Relaxed structures: Co2CrSi

In Co2CrSi, one Si atom in 8 was replaced by Ga, As or Sn. All runs used one cell of 32 atoms, in which the atoms and the lattice relaxed.

Ga substituting for Si in Co2CrSi (Fm-3m), 1 in 8, spin-polarized, relaxed in PBE:
{"group": "Fm-3m", "cell": {"a": 11.29}, "sites": [["Co", "32f", 0.1247, 0.1247, 0.1247], ["Co", "32f", 0.1277, 0.1277, 0.3723], ["Cr", "8c", 0.25, 0.25, 0.25], ["Cr", "24e", 0, 0, 0.2507], ["Ga", "4b", 0, 0, 0.5], ["Si", "4a", 0, 0, 0], ["Si", "24d", 0, 0.25, 0.25]]}

As substituting for Si in Co2CrSi (Fm-3m), 1 in 8, spin-polarized, relaxed in PBE:
{"group": "Fm-3m", "cell": {"a": 11.304}, "sites": [["As", "4b", 0, 0, 0.5], ["Co", "32f", 0.1252, 0.1252, 0.1252], ["Co", "32f", 0.1259, 0.1259, 0.3741], ["Cr", "8c", 0.25, 0.25, 0.25], ["Cr", "24e", 0, 0, 0.2476], ["Si", "4a", 0, 0, 0], ["Si", "24d", 0, 0.25, 0.25]]}

Sn substituting for Si in Co2CrSi (Fm-3m), 1 in 8, spin-polarized, relaxed in PBE:
{"group": "Fm-3m", "cell": {"a": 11.363}, "sites": [["Co", "32f", 0.125, 0.125, 0.125], ["Co", "32f", 0.1304, 0.1304, 0.3696], ["Cr", "8c", 0.25, 0.25, 0.25], ["Cr", "24e", 0, 0, 0.2481], ["Si", "4a", 0, 0, 0], ["Si", "24d", 0, 0.25, 0.25], ["Sn", "4b", 0, 0, 0.5]]}
